Crystal record: K3Au3Bi2 (P-6m2)

K3Au3Bi2 was derived from K3Na3Bi2 (P-6m2; itself made from Na3Bi by substitution) by replacing Na by Au.

The geometry is from r2SCAN (our DFT code, 500 eV cutoff) under symmetry constraints. Values from PBEsol (our DFT code), the machine-learned potential PET-OMat-S and r2SCAN+D3(BJ) (our DFT code) follow a separate relaxation.

Computing times, on virtual CPUs of a shared Intel Xeon (Granite Rapids) server
Method | k-points | One run
r2SCAN (our DFT code) | 8×8×4 | 2.8 min on 1 CPU
r2SCAN (VASP) | 8×8×4 | not given
PBEsol (our DFT code) | 8×8×4 | 1.8 min on 1 CPU
r2SCAN+D3(BJ) (our DFT code) | 8×8×4 | 74 s on 1 CPU
HSE06+D4 (our DFT code) | 4×4×2 | 2.7 min on 2 CPUs
PET-OMat-S | n/a | under 1 s on 1 CPU
One run is the wall time to compute the 8-atom cell from scratch, at fixed geometry with those k-points, plus any analysis of its bands, orbitals and charges, which differs between methods.

A machine-learned potential finds that this structure, once disturbed, distorts and gains at least 252 meV per atom. The density of states is a broadened average over interpolated bands, and can be 20% or more from the value at the Fermi level itself.

The crystal is hexagonal (P-6m2). Its primitive cell in extended XYZ format, in Å:
8
Lattice="5.3412 0 0 -2.6706 4.6256 0 0 0 9.7219" pbc="T T T"
Au 0 3.084 6.241
Au 0 0 0
Au 0 3.084 3.481
K 2.671 1.542 1.645
K 0 0 4.861
K 2.671 1.542 8.077
Bi 2.671 1.542 4.861
Bi 0 3.084 0

Formation energy (eV/atom): r2SCAN gives −0.083, PBEsol gives 0.002, PET-OMat-S gives −0.055, r2SCAN+D3(BJ) gives −0.073
Volume per atom (Å³): r2SCAN gives 30.02, PBEsol gives 28.85, PET-OMat-S gives 31.60, r2SCAN+D3(BJ) gives 28.90
Density of states at E_F (states/eV per atom): r2SCAN gives 0.31, PBEsol gives 0.32, r2SCAN+D3(BJ) gives 0.29

It has no band gap in r2SCAN.

At 0 K, PET-OMat-S finds it unstable, with imaginary vibration at the zone centre (down to 72i cm⁻¹).